Computed properties of ZrTiAs2Se2 (C2/c)

This crystal was built from ZrTiAs2Te2 (Imm2) by replacing Te by Se, then rearranging the Ti and Zr atoms into a pattern of space group C2/c.

Structure relaxed by r2SCAN in the program VASP. Relaxed separately: PBEsol (Quantum ESPRESSO) and the machine-learned potential PET-OMAD-S.

Computing times, on virtual CPUs of a shared Intel Xeon server
Method | k-points | One run
r2SCAN (VASP) | 6×6×6 | not given
r2SCAN (GPAW) | 6×6×6 | 8.2 min on 8 CPUs
PBEsol (Quantum ESPRESSO) | 6×6×6 | not given
MS-B86bl (VASP) | 6×6×6 | not given
PET-OMAD-S | n/a | under 1 s on 1 CPU
One run is the wall time to compute the 12-atom cell from scratch, at fixed geometry with those k-points, plus any analysis of its bands, orbitals and charges, which differs between methods.

The density of states is a broadened average over interpolated bands, and can be 20% or more from the value at the Fermi level itself. The k-mesh alone can make changes of about 3% in the density of states, so its trend here is hardly resolved.

The crystal is monoclinic (C2/c). Its primitive cell in extended XYZ format, in Å:
12
Lattice="-3.5958 -5.161 0 -3.6049 5.1669 0 1.8025 -2.5835 -6.2649" pbc="T T T"
Ti -1.802 2.583 -3.144
Ti -3.6 0.003 -0.143
Zr -1.798 -2.58 -3.115
Zr 0 0 -0.172
As -0.007 -3.921 -4.8
As -3.607 -3.918 -4.751
As -3.589 -1.24 -4.8
As 0.012 -1.243 -4.751
Se -5.339 -0.042 -2.136
Se -1.862 0.048 -2.136
Se -3.659 -2.532 -1.151
Se -3.541 2.538 -1.151

Formation energy (eV/atom): r2SCAN gives −1.120, PBEsol gives −1.048, PET-OMAD-S gives −1.018
Volume per atom (Å³): r2SCAN gives 19.41, PBEsol gives 18.69, PET-OMAD-S gives 18.75
Bulk modulus (GPa): PET-OMAD-S gives 94
Density of states within 0.4 eV of E_F (states/eV per atom): r2SCAN gives 0.22, PBEsol gives 0.21

It has no band gap in r2SCAN, and the states at the Fermi level are mainly Ti d and As p.

At 0 K, PET-OMAD-S finds no imaginary vibration at the zone centre. In r2SCAN another ordering, of space group Imm2, lies 4 meV/atom lower.